Relaxed structures: BiSbS3

A second layer was laid on a sheet of BiSbS3, in different stackings. The atoms and the in-plane lattice relaxed, and the threefold axis kept the layers from sliding.

A sheet of BiSbS3, relaxed in PBE+D3(BJ) (VASP):
5
Lattice="3.9338 0 0 -1.9669 3.4068 0 0 0 19.5379" pbc="T T F"
S 1.967 1.136 6.479
Sb 0 2.271 7.889
S 0 0 9.667
Bi 1.967 1.136 11.56
S 0 2.271 13.058

A sheet of BiSbS3, two layers, parallel, S over Bi, relaxed in PBE+D3(BJ) (VASP):
10
Lattice="3.9366 0 0 -1.9683 3.4092 0 0 0 29.158" pbc="T T F"
S 0 2.273 6.616
Sb 0 0 8.024
S 1.968 1.136 9.801
Bi 0 2.273 11.689
S 0 0 13.181
S 0 2.273 15.979
Sb 0 0 17.383
S 1.968 1.136 19.153
Bi 0 2.273 21.045
S 0 0 22.541

A sheet of BiSbS3, two layers, parallel, S over S, relaxed in PBE+D3(BJ) (VASP):
10
Lattice="3.9306 0 0 -1.9653 3.404 0 0 0 29.858" pbc="T T F"
S 0 2.269 6.608
Sb 0 0 8.02
S 1.965 1.135 9.799
Bi 0 2.269 11.692
S 0 0 13.191
S 0 0 16.668
Sb 1.965 1.135 18.078
S 0 2.269 19.856
Bi 0 0 21.75
S 1.965 1.135 23.25

A sheet of BiSbS3, two layers, turned 180°, S over Bi, relaxed in PBE+D3(BJ) (VASP):
10
Lattice="3.9367 0 0 -1.9684 3.4093 0 0 0 29.158" pbc="T T F"
S 0 2.273 6.683
Sb 0 0 8.09
S 1.968 1.136 9.867
Bi 0 2.273 11.755
S 0 0 13.248
S 0 2.273 15.909
Sb 1.968 1.136 17.314
S 0 0 19.088
Bi 0 2.273 20.98
S 1.968 1.136 22.476

A sheet of BiSbS3, two layers, turned 180°, S over S, relaxed in PBE+D3(BJ) (VASP):
10
Lattice="3.9316 0 0 -1.9658 3.4048 0 0 0 29.858" pbc="T T F"
S 0 2.27 6.602
Sb 0 0 8.012
S 1.966 1.135 9.791
Bi 0 2.27 11.683
S 0 0 13.181
S 0 0 16.679
Sb 0 2.27 18.088
S 1.966 1.135 19.863
Bi 0 0 21.757
S 0 2.27 23.256
